Relaxed structures: SrF2

Hydrostatic pressure was applied to SrF2. The atoms and the lattice relaxed at each pressure.

SrF2 (Fm-3m), at 2 GPa, relaxed in PBE (Quantum ESPRESSO):
{"group": "Fm-3m", "cell": {"a": 5.801}, "sites": [["F", "8c", 0.25, 0.25, 0.25], ["Sr", "4a", 0, 0, 0]]}

SrF2 (Fm-3m), at 4 GPa, relaxed in PBE (Quantum ESPRESSO):
{"group": "Fm-3m", "cell": {"a": 5.751}, "sites": [["F", "8c", 0.25, 0.25, 0.25], ["Sr", "4a", 0, 0, 0]]}

SrF2 (Fm-3m), at 6 GPa, relaxed in PBE (Quantum ESPRESSO):
{"group": "Fm-3m", "cell": {"a": 5.707}, "sites": [["F", "8c", 0.25, 0.25, 0.25], ["Sr", "4a", 0, 0, 0]]}

SrF2 (Fm-3m), at 8 GPa, relaxed in PBE (Quantum ESPRESSO):
{"group": "Fm-3m", "cell": {"a": 5.667}, "sites": [["F", "8c", 0.25, 0.25, 0.25], ["Sr", "4a", 0, 0, 0]]}
